Relaxed structures: U2N3

Films of U2N3 were cut with (0001) or (10-11) faces. Each has the bulk's composition, and bare surfaces. The in-plane lattice was held at the bulk's, and all atoms relaxed.

The (0001) surface of U2N3 (P-3m1), 11.3 Å film, spin-polarized, relaxed in PBEsol:
10
Lattice="3.6592 0 0 -1.8296 3.169 0 0 0 22.7262" pbc="T T F"
N 0 2.113 6.519
U 1.83 1.056 7.193
N 0 0 8.5
U 0 2.113 9.894
N 1.83 1.056 10.558
N 0 2.113 12.168
U 1.83 1.056 12.832
N 0 0 14.227
U 0 2.113 15.533
N 1.83 1.056 16.207

The (10-11) surface of U2N3 (P-3m1), 8.3 Å film, spin-polarized, relaxed in PBEsol:
15
Lattice="3.6592 0 0 -1.8296 6.4938 0 0 0 20.8886" pbc="T T F"
U 0 6.317 6.73
N 0 4.274 7.403
N 1.83 6.092 7.672
N 1.83 1.542 8.094
U 1.83 3.906 8.561
U 0 1.03 9.439
N 1.83 5.383 10.185
N 0 3.093 10.444
N 1.83 0.802 10.704
U 0 5.155 11.449
U 1.83 2.28 12.328
N 1.83 4.644 12.795
N 1.83 0.094 13.216
N 0 1.912 13.485
U 1.83 6.363 14.159
